Relaxed structures: Sr2MgAg4Ga3

One point defect at a time was put into Sr2MgAg4Ga3: Ga vacancy (4-fold site); Mg-on-Ag antisite (site 1 of 3). The perfect cell has 30 atoms. Its lattice was held, and the atoms relaxed.

Sr2MgAg4Ga3 (P-4m2), relaxed in r2SCAN+D3(BJ)-ATM:
{"group": "P-4m2", "cell": {"a": 4.46, "c": 11.103}, "sites": [["Ag", "1c", 0.5, 0.5, 0.5], ["Ag", "1d", 0, 0, 0.5], ["Ag", "2g", 0, 0.5, 0.1404], ["Ga", "1b", 0.5, 0.5, 0], ["Ga", "2g", 0, 0.5, 0.374], ["Mg", "1a", 0, 0, 0], ["Sr", "2g", 0, 0.5, 0.7397]]}

A neutral Ga vacancy (4-fold site) in Sr2MgAg4Ga3 (P-4m2), 30-atom cell, relaxed in r2SCAN:
{"group": "C222", "cell": {"a": 6.341, "b": 19.024, "c": 11.153}, "sites": [["Ag", "2c", 0, 0.5, 0.5], ["Ag", "2d", 0, 0, 0.5], ["Ag", "4h", 0, 0.1633, 0.5], ["Ag", "4h", 0, 0.3379, 0.5], ["Ag", "4k", 0.25, 0.25, 0.8511], ["Ag", "8l", 0.2378, 0.4104, 0.1411], ["Ga", "4g", 0, 0.3303, 0], ["Ga", "4k", 0.25, 0.25, 0.6164], ["Ga", "8l", 0.2482, 0.0807, 0.3722], ["Mg", "2b", 0, 0.5, 0], ["Mg", "4g", 0, 0.1718, 0], ["Sr", "4k", 0.25, 0.25, 0.2696], ["Sr", "8l", 0.2474, 0.0831, 0.7406]]}

A neutral Ga vacancy (4-fold site) in Sr2MgAg4Ga3 (P-4m2), 30-atom cell, relaxed in PBEsol:
{"group": "C222", "cell": {"a": 6.281, "b": 18.843, "c": 11.057}, "sites": [["Ag", "2c", 0, 0.5, 0.5], ["Ag", "2d", 0, 0, 0.5], ["Ag", "4h", 0, 0.1641, 0.5], ["Ag", "4h", 0, 0.3369, 0.5], ["Ag", "4k", 0.25, 0.25, 0.8525], ["Ag", "8l", 0.2373, 0.411, 0.142], ["Ga", "4g", 0, 0.3302, 0], ["Ga", "4k", 0.25, 0.25, 0.6189], ["Ga", "8l", 0.2486, 0.0813, 0.3727], ["Mg", "2b", 0, 0.5, 0], ["Mg", "4g", 0, 0.1697, 0], ["Sr", "4k", 0.25, 0.25, 0.2678], ["Sr", "8l", 0.2471, 0.0829, 0.7402]]}

A neutral Ga vacancy (4-fold site) in Sr2MgAg4Ga3 (P-4m2), 30-atom cell, relaxed in r2SCAN+D3(BJ)-ATM:
{"group": "C222", "cell": {"a": 6.308, "b": 18.923, "c": 11.103}, "sites": [["Ag", "2c", 0, 0.5, 0.5], ["Ag", "2d", 0, 0, 0.5], ["Ag", "4h", 0, 0.1626, 0.5], ["Ag", "4h", 0, 0.3385, 0.5], ["Ag", "4k", 0.25, 0.25, 0.8502], ["Ag", "8l", 0.2408, 0.4109, 0.1395], ["Ga", "4g", 0, 0.3303, 0], ["Ga", "4k", 0.25, 0.25, 0.6157], ["Ga", "8l", 0.2479, 0.0804, 0.3707], ["Mg", "2b", 0, 0.5, 0], ["Mg", "4g", 0, 0.1726, 0], ["Sr", "4k", 0.25, 0.25, 0.2696], ["Sr", "8l", 0.248, 0.0831, 0.7422]]}

A neutral Mg-on-Ag antisite (site 1 of 3) in Sr2MgAg4Ga3 (P-4m2), 30-atom cell, relaxed in r2SCAN:
{"group": "C222", "cell": {"a": 6.341, "b": 19.024, "c": 11.153}, "sites": [["Ag", "2c", 0, 0.5, 0.5], ["Ag", "4h", 0, 0.1609, 0.5], ["Ag", "4h", 0, 0.3367, 0.5], ["Ag", "4k", 0.25, 0.25, 0.8519], ["Ag", "8l", 0.2494, 0.0856, 0.1332], ["Ga", "2a", 0, 0, 0], ["Ga", "4g", 0, 0.3307, 0], ["Ga", "4k", 0.25, 0.25, 0.6169], ["Ga", "8l", 0.2414, 0.4169, 0.3652], ["Mg", "2b", 0, 0.5, 0], ["Mg", "2d", 0, 0, 0.5], ["Mg", "4g", 0, 0.1726, 0], ["Sr", "4k", 0.25, 0.25, 0.2664], ["Sr", "8l", 0.2488, 0.084, 0.7457]]}

A neutral Mg-on-Ag antisite (site 1 of 3) in Sr2MgAg4Ga3 (P-4m2), 30-atom cell, relaxed in PBEsol:
{"group": "C222", "cell": {"a": 6.281, "b": 18.843, "c": 11.057}, "sites": [["Ag", "2c", 0, 0.5, 0.5], ["Ag", "4h", 0, 0.1613, 0.5], ["Ag", "4h", 0, 0.3361, 0.5], ["Ag", "4k", 0.25, 0.25, 0.852], ["Ag", "8l", 0.2494, 0.0854, 0.1343], ["Ga", "2a", 0, 0, 0], ["Ga", "4g", 0, 0.3309, 0], ["Ga", "4k", 0.25, 0.25, 0.6179], ["Ga", "8l", 0.24, 0.4163, 0.3654], ["Mg", "2b", 0, 0.5, 0], ["Mg", "2d", 0, 0, 0.5], ["Mg", "4g", 0, 0.1719, 0], ["Sr", "4k", 0.25, 0.25, 0.2656], ["Sr", "8l", 0.2484, 0.084, 0.7456]]}

A neutral Mg-on-Ag antisite (site 1 of 3) in Sr2MgAg4Ga3 (P-4m2), 30-atom cell, relaxed in r2SCAN+D3(BJ)-ATM:
{"group": "C222", "cell": {"a": 6.308, "b": 18.923, "c": 11.103}, "sites": [["Ag", "2c", 0, 0.5, 0.5], ["Ag", "4h", 0, 0.1609, 0.5], ["Ag", "4h", 0, 0.3367, 0.5], ["Ag", "4k", 0.25, 0.25, 0.8518], ["Ag", "8l", 0.2493, 0.0857, 0.1332], ["Ga", "2a", 0, 0, 0], ["Ga", "4g", 0, 0.3307, 0], ["Ga", "4k", 0.25, 0.25, 0.6173], ["Ga", "8l", 0.2415, 0.417, 0.3649], ["Mg", "2b", 0, 0.5, 0], ["Mg", "2d", 0, 0, 0.5], ["Mg", "4g", 0, 0.1727, 0], ["Sr", "4k", 0.25, 0.25, 0.266], ["Sr", "8l", 0.2486, 0.0839, 0.7461]]}
